Orthorhombic Ni4GeSi3 from first principles

The starting structure is that of NiSi (Pnma), with 1/4 of the Si replaced by Ge in one ordered arrangement.

We optimised the atoms and lattice with plane-wave r2SCAN in our DFT code, keeping the symmetry. We then ran the hybrid HSE06 (our DFT code) on the result. For comparison we relaxed it with PBEsol (our DFT code) and the machine-learned potential SevenNet-l3i5.

Computing times, on virtual CPUs of a shared AMD EPYC server
Method | k-points | One run
r2SCAN (our DFT code) | 10×3×6 | 2.6 min on 1 CPU
r2SCAN (VASP) | 10×3×6 | not given
PBEsol (our DFT code) | 10×3×6 | 2 min on 1 CPU
r2SCAN (our DFT code, second run) | 10×3×6 | 3.2 min on 4 CPUs
HSE06 (our DFT code) | 10×3×6 | 3.4 min on 8 CPUs
HISS (our DFT code) | 10×3×6 | 1.9 min on 8 CPUs
SevenNet-l3i5 | n/a | under 1 s on 1 CPU
One run is the wall time to compute the 16-atom cell from scratch, at fixed geometry with those k-points, plus any analysis of its bands, orbitals and charges, which differs between methods.

The properties listed below are for a state with no moment on Ni. HSE06 tends to make a metal's bands too wide and its moments too large, so a GGA is often nearer to measurement. The density of states is a broadened average over interpolated bands, and can be 20% or more from the value at the Fermi level itself.

The crystal is orthorhombic (Pmn21). Its primitive cell in extended XYZ format, in Å:
16
Lattice="3.3391 0 0 0 10.4016 0 0 0 5.6422" pbc="T T T"
Si 1.67 2.241 3.265
Si 0 5.553 2.356
Si 1.67 4.848 5.177
Si 0 0.358 2.357
Si 1.67 10.044 5.178
Si 0 8.161 0.444
Ni 0 3.876 3.872
Ni 1.67 3.981 1.795
Ni 0 6.421 4.616
Ni 1.67 1.286 1.089
Ni 0 9.116 3.91
Ni 1.67 9.15 1.713
Ni 0 1.252 4.534
Ni 1.67 6.526 1.051
Ge 0 2.946 0.479
Ge 1.67 7.456 3.3

Property | r2SCAN | HSE06 | PBEsol | SevenNet-l3i5
Formation energy (eV/atom) | −0.413 | n/a | −0.527 | −0.463
Volume per atom (Å³) | 12.25 | n/a | 12.14 | 12.51
Bulk modulus (GPa) | n/a | n/a | 177 | 173
Density of states within 0.4 eV of E_F (states/eV per atom) | 0.28 | 0.21 | 0.29 | n/a
Highest phonon at Γ (cm⁻¹) | n/a | n/a | 407 | 368

It has no band gap in r2SCAN. It has none in HSE06 or HISS either.

At 0 K, PBEsol finds no imaginary vibration at the zone centre.